Computed properties of MnCo7 (Cmm2)

MnCo7 was built from FeCo7 (Cmm2; itself made from Co by substitution) by replacing Fe by Mn.

How was it computed?
Quantum ESPRESSO relaxed the cell in PBE, with GBRV 1.5 ultrasoft PBE pseudopotentials, cutoffs of 45 Ry for the orbitals and 360 Ry for the density, and Gaussian smearing of 0.1 eV. A copy was also relaxed with the machine-learned potential PET-OMat-S.

Computing times, on virtual CPUs of a shared server
Method | k-points | One run
PBE (Quantum ESPRESSO) | 9×9×9 | 4.1 min on 16 CPUs
PET-OMat-S | n/a | under 1 s on 1 CPU
One run is the wall time to compute the 8-atom cell from scratch, at fixed geometry with those k-points, plus any analysis of its bands, orbitals and charges, which differs between methods.

The density of states is a broadened average over interpolated bands, and can be 20% or more from the value at the Fermi level itself. The formation energy's elemental references include antiferromagnetic fcc Mn. The spins were started parallel, and another order may lie lower.

What does the calculation predict?
Property | PBE | PET-OMat-S
Formation energy (eV/atom) | 0.061 | 0.033
Spin moment per atom (μB) | 1.77 | n/a
Volume per atom (Å³) | 11.08 | 10.88
Bulk modulus (GPa) | n/a | 100
Density of states at E_F (states/eV per atom) | 1.10 | n/a

It has no band gap in PBE, and the states at the Fermi level are mainly Co d.

What is known of its stability?
At 0 K, PET-OMat-S finds no imaginary vibration in a supercell of 64 atoms. In PBE it is unstable against its elements.

Where are the atoms?
The crystal is orthorhombic, Cmm2 (No. 35), with a = 4.970 Å, b = 8.211 Å, c = 4.343 Å. Its sites are Mn 2a (0, 0, 0.159); Co 4d (0.249, 0, 0.663), 4e (0, 0.258, 0.835), 2b (0, 1/2, 0.167), 4c (1/4, 1/4, 0.339).